Crystal record: Ti2HfTaC2N2 (C2/m)

Ti2HfTaC2N2 was modelled from TiHfCN (C2/m; itself made from TiN by substitution) by making a 2 + 2 superlattice of Hf and Ta (001) planes (on the ordered crystal's own axes).

The geometry is from r2SCAN (our DFT code, 500 eV cutoff) under symmetry constraints. Single-point runs followed with the hybrid HSE06 (our DFT code). Values from the machine-learned potential PET-OMAD-S follow a separate relaxation.

Computing times, on virtual CPUs of a shared AMD EPYC server
Method | k-points | One run
r2SCAN (our DFT code) | 11×11×3 | 2.6 min on 1 CPU
r2SCAN (VASP) | 11×11×3 | not given
HSE06 (our DFT code) | 10×10×3 | 55 s on 12 CPUs
HISS (our DFT code) | 10×10×3 | 60 s on 12 CPUs
PET-OMAD-S | n/a | under 1 s on 1 CPU
One run is the wall time to compute the 16-atom cell from scratch, at fixed geometry with those k-points, plus any analysis of its bands, orbitals and charges, which differs between methods.

The formation energy's elemental references include diamond-cubic C. HSE06 tends to make a metal's bands too wide and its moments too large, so a GGA is often nearer to measurement. The density of states is a broadened average over interpolated bands, and can be 20% or more from the value at the Fermi level itself.

Formation energy (eV/atom): r2SCAN gives −1.386, PET-OMAD-S gives −1.375
Volume per atom (Å³): r2SCAN gives 10.66, PET-OMAD-S gives 10.45
Bulk modulus (GPa): PET-OMAD-S gives 263
Density of states within 0.4 eV of E_F (states/eV per atom): r2SCAN gives 0.33, HSE06 gives 0.27

It has no band gap in r2SCAN. It has none in HSE06 or HISS either.

At 0 K, PBEsol in our DFT code finds no imaginary vibration at the zone centre.

The crystal is monoclinic (C2/m). Its primitive cell in fractional coordinates:
a, b, c = 3.115, 5.381, 10.798 Å; α, β, γ = 80.37°, 90°, 106.82°
C 0.6191 0.2382 0.0654
C 0.6219 0.2438 0.5628
C 0.3781 0.7562 0.4372
C 0.3809 0.7618 0.9346
N 0.1229 0.2459 0.3158
N 0.1203 0.2405 0.8089
N 0.8797 0.7595 0.1911
N 0.8771 0.7541 0.6842
Ti 0 0 0
Ti 0 0 0.5
Ti 0.4982 0.9963 0.2522
Ti 0.5018 0.0037 0.7478
Ta 0.7523 0.5045 0.381
Ta 0.2477 0.4955 0.619
Hf 0.7503 0.5007 0.8733
Hf 0.2497 0.4993 0.1267